Relaxed structures: In5Ga2As2Sb5

One point defect at a time was put into In5Ga2As2Sb5: Sb-on-In antisite (site 3 of 5); In vacancy (site 4 of 5). The perfect cell has 42 atoms. Its lattice was held, and the atoms relaxed.

A neutral Sb-on-In antisite (site 3 of 5) in In5Ga2As2Sb5 (R3m), 42-atom cell, relaxed in r2SCAN:
42
Lattice="0 -7.7276 0 -6.6923 -3.8638 0 0 2.5759 -25.5578" pbc="T T T"
In -6.685 -9.013 -25.518
In -4.462 -5.159 -25.516
In -2.238 -1.285 -25.518
Sb -4.462 -7.726 -24.481
Sb -2.229 -3.865 -24.502
Sb -0.001 -0.001 -24.502
Ga -2.229 -3.866 -21.855
Ga -0.002 -0.003 -21.855
Ga -4.462 -7.727 -21.838
Sb -4.462 -2.581 -21.053
Sb -2.228 -6.44 -21.04
Sb -0.002 -2.576 -21.04
In -2.23 -6.436 -18.203
In -4.462 -2.575 -18.222
In -0.001 -2.572 -18.203
As -6.686 -9.015 -17.418
As -4.462 -5.143 -17.417
As -2.237 -1.287 -17.418
In -6.68 -9.02 -14.787
In -4.462 -5.135 -14.788
In -2.243 -1.293 -14.787
Sb -4.462 -7.705 -13.755
Sb -2.214 -3.872 -13.754
Sb -0.017 -0.008 -13.754
Ga -4.462 -7.712 -11.12
Ga -2.222 -3.865 -11.119
Ga -0.009 -0.002 -11.119
Sb -4.462 -2.57 -10.418
Sb -2.231 -6.436 -10.253
Sb 0 -2.572 -10.253
In -2.231 -6.441 -7.415
Sb -4.462 -2.581 -7.366
In 0 -2.577 -7.415
Sb -4.462 -5.218 -6.206
Sb -0.053 -5.122 -6.21
Sb -2.178 -1.259 -6.21
In -6.689 -9.022 -3.36
In -4.462 -5.154 -3.358
In -2.234 -1.295 -3.36
As -4.462 -7.736 -2.603
As -6.69 -3.867 -2.605
As -2.233 -3.867 -2.605

A neutral Sb-on-In antisite (site 3 of 5) in In5Ga2As2Sb5 (R3m), 42-atom cell, relaxed in PBEsol (doubtful: it relaxed to a cell whose proportions differ from the given one's by over 8%):
42
Lattice="0 -7.6925 -0.0002 -6.6614 -3.8462 -0.0001 0 2.5635 -25.4343" pbc="T T T"
In -6.654 -8.972 -25.398
In -4.441 -5.135 -25.399
In -2.228 -1.279 -25.398
Sb -4.441 -7.69 -24.363
Sb -2.219 -3.847 -24.382
Sb -0.001 -0.001 -24.382
Ga -4.441 -7.693 -21.726
Ga -2.219 -3.85 -21.743
Ga -0.002 -0.004 -21.743
Sb -4.441 -2.57 -20.951
Sb -2.218 -6.411 -20.939
Sb -0.003 -2.565 -20.939
In -2.219 -6.407 -18.115
In -4.441 -2.563 -18.132
In -0.001 -2.561 -18.115
As -6.657 -8.973 -17.336
As -4.441 -5.121 -17.335
As -2.225 -1.281 -17.336
In -6.652 -8.979 -14.716
In -4.441 -5.117 -14.716
In -2.229 -1.287 -14.715
Sb -4.441 -7.677 -13.682
Sb -2.208 -3.853 -13.681
Sb -0.013 -0.007 -13.68
Ga -4.441 -7.675 -11.056
Ga -2.208 -3.851 -11.055
Ga -0.012 -0.005 -11.055
Sb -4.441 -2.56 -10.343
Sb -2.221 -6.408 -10.206
Sb 0 -2.561 -10.206
In -6.659 -6.412 -7.388
In -2.223 -6.412 -7.388
Sb -4.441 -2.566 -7.337
Sb -4.441 -5.195 -6.183
Sb -0.057 -5.098 -6.187
Sb -2.163 -1.252 -6.187
In -6.652 -8.985 -3.349
In -4.441 -5.123 -3.346
In -2.23 -1.293 -3.348
As -4.441 -7.694 -2.6
As -2.217 -3.853 -2.6
As -0.004 -0.007 -2.6

A neutral In vacancy (site 4 of 5) in In5Ga2As2Sb5 (R3m), 42-atom cell, relaxed in r2SCAN:
41
Lattice="0 -7.7276 0 -6.6923 -3.8638 0 0 2.5759 -25.5578" pbc="T T T"
Sb -4.462 -7.728 -24.481
Sb -2.226 -3.863 -24.481
Sb -0.004 0.001 -24.481
Ga -4.462 -7.725 -21.798
Ga -2.231 -3.863 -21.798
Ga 0 0.001 -21.798
Sb -6.688 -6.436 -20.952
Sb -2.235 -6.436 -20.952
Sb -4.462 -2.58 -20.954
In -6.609 -6.391 -18.052
In -2.314 -6.391 -18.052
In -4.462 -2.672 -18.053
As 0 -5.152 -17.334
As -2.231 -1.288 -17.334
As -4.462 -5.151 -17.027
In -6.69 -9.016 -14.659
In -2.233 -1.288 -14.659
Sb -4.462 -7.305 -13.834
Sb -6.33 -4.075 -13.834
Sb -2.593 -4.075 -13.834
Ga -4.462 -7.702 -11.191
Ga -6.671 -3.877 -11.191
Ga -2.252 -3.877 -11.191
Sb -2.219 -6.447 -10.295
Sb -4.462 -2.563 -10.296
Sb -0.012 -2.583 -10.295
In -2.216 -6.448 -7.454
In -4.462 -2.561 -7.454
In -0.014 -2.584 -7.454
Sb -4.462 -5.153 -6.388
Sb 0 -5.152 -6.348
Sb -2.231 -1.288 -6.348
In -6.691 -9.016 -3.497
In -4.462 -5.153 -3.524
In -2.232 -1.288 -3.497
As -4.462 -7.724 -2.662
As -6.689 -3.866 -2.668
As -2.234 -3.866 -2.668
In -4.462 -7.724 -0.001
In -6.689 -3.865 -0.009
In -2.234 -3.865 -0.009

A neutral In vacancy (site 4 of 5) in In5Ga2As2Sb5 (R3m), 42-atom cell, relaxed in PBEsol (doubtful: it relaxed to a cell whose proportions differ from the given one's by over 8%):
41
Lattice="0 -7.6925 -0.0002 -6.6614 -3.8462 -0.0001 0 2.5635 -25.4343" pbc="T T T"
In -4.441 -5.123 -25.427
Sb -4.441 -7.694 -24.341
Sb -2.214 -3.844 -24.341
Sb -0.007 0.002 -24.341
Ga -4.441 -7.692 -21.662
Ga -2.218 -3.844 -21.663
Ga -0.003 0.002 -21.662
Sb -6.653 -6.404 -20.812
Sb -2.229 -6.404 -20.812
Sb -4.441 -2.573 -20.814
In -6.567 -6.355 -17.921
In -2.314 -6.355 -17.921
In -4.441 -2.671 -17.923
As 0 -5.127 -17.234
As -2.221 -1.281 -17.234
As -4.441 -5.127 -16.819
In -6.66 -8.976 -14.563
In -2.222 -1.283 -14.563
Sb -4.441 -7.2 -13.825
Sb -6.24 -4.093 -13.825
Sb -2.642 -4.093 -13.825
Ga -4.441 -7.664 -11.186
Ga -6.635 -3.865 -11.186
Ga -2.247 -3.865 -11.186
Sb -2.204 -6.423 -10.285
Sb -0.016 -2.576 -10.285
Sb -4.441 -2.549 -10.286
In -2.203 -6.422 -7.454
In -0.018 -2.575 -7.454
In -4.441 -2.547 -7.455
Sb -4.441 -5.131 -6.381
Sb -6.66 -8.975 -6.331
Sb -2.222 -1.283 -6.331
In -6.66 -8.975 -3.485
In -4.441 -5.131 -3.519
In -2.222 -1.282 -3.485
As -6.657 -3.849 -2.659
As -2.224 -3.849 -2.659
As -4.441 -7.688 -2.649
In -6.658 -3.847 -0.006
In -2.224 -3.847 -0.006
